Relaxed structures: CaNi4O8

In CaNi4O8, one Ni atom in 8 (site 1 of 2) was replaced by Co, Cu or Au. All runs used one cell of 26 atoms, in which the atoms and the lattice relaxed.

CaNi4O8 (R-3m), spin-polarized, relaxed in PBEsol:
{"group": "R-3m", "cell": {"a": 5.653, "c": 16.484}, "sites": [["Ca", "3a", 0, 0, 0], ["Ni", "3b", 0, 0, 0.5], ["Ni", "9d", 0, 0.5, 0.5], ["O", "6c", 0, 0, 0.2241], ["O", "18h", 0.0143, 0.5072, 0.7741]]}

Co substituting for Ni (site 1 of 2) in CaNi4O8 (R-3m), 1 in 8, spin-polarized, relaxed in PBEsol:
26
Lattice="2.8101 4.8722 -0.0004 2.8173 -4.8764 0.0001 0.003 -3.249 -10.9127" pbc="T T T"
O 2.817 -6.575 -9.174
O 1.342 -4.025 -9.176
O 4.283 -4.031 -9.173
O 2.813 -1.627 -9.141
Ni 2.815 -4.877 -8.189
Ni 1.407 -2.439 -8.189
Ni 4.22 -2.441 -8.189
Ni 2.812 -0.002 -8.189
O 2.813 -3.179 -7.204
O 1.472 -0.853 -7.202
O 4.158 -0.851 -7.206
O 2.81 1.622 -7.237
Ca 2.815 -1.628 -5.452
O 2.814 -4.877 -3.66
O 4.229 -2.451 -3.706
O 1.397 -2.442 -3.706
O 2.805 0.009 -3.705
Ni 2.814 -3.252 -2.733
Ni 1.405 -0.814 -2.733
Ni 4.219 -0.816 -2.733
Co 2.81 1.622 -2.733
O 2.814 -1.627 -1.806
O 1.414 0.814 -1.76
O 4.208 0.819 -1.76
O 2.815 3.235 -1.761
Ca 5.623 -0.005 -0.014

Cu substituting for Ni (site 1 of 2) in CaNi4O8 (R-3m), 1 in 8, spin-polarized, relaxed in PBEsol (doubtful):
{"group": "R-3m", "cell": {"a": 5.666, "c": 33.077}, "sites": [["Ca", "6c", 0, 0, 0.2502], ["Cu", "3b", 0, 0, 0.5], ["Ni", "3a", 0, 0, 0], ["Ni", "9d", 0, 0.5, 0.5], ["Ni", "9e", 0, 0.5, 0], ["O", "6c", 0, 0, 0.1379], ["O", "6c", 0, 0, 0.3619], ["O", "18h", 0.0144, 0.5072, 0.3627], ["O", "18h", 0.0205, 0.5102, 0.8631]]}

Au substituting for Ni (site 1 of 2) in CaNi4O8 (R-3m), 1 in 8, spin-polarized, relaxed in PBEsol:
{"group": "R-3", "cell": {"a": 5.758, "c": 32.773}, "sites": [["Au", "3b", 0, 0, 0.5], ["Ca", "6c", 0, 0, 0.2512], ["Ni", "3a", 0, 0, 0], ["Ni", "9d", 0, 0.5, 0.5], ["Ni", "9e", 0, 0.5, 0], ["O", "6c", 0, 0, 0.1408], ["O", "6c", 0, 0, 0.3616], ["O", "18f", 0.0023, 0.4739, 0.8661], ["O", "18f", 0.0175, 0.5087, 0.3625]]}
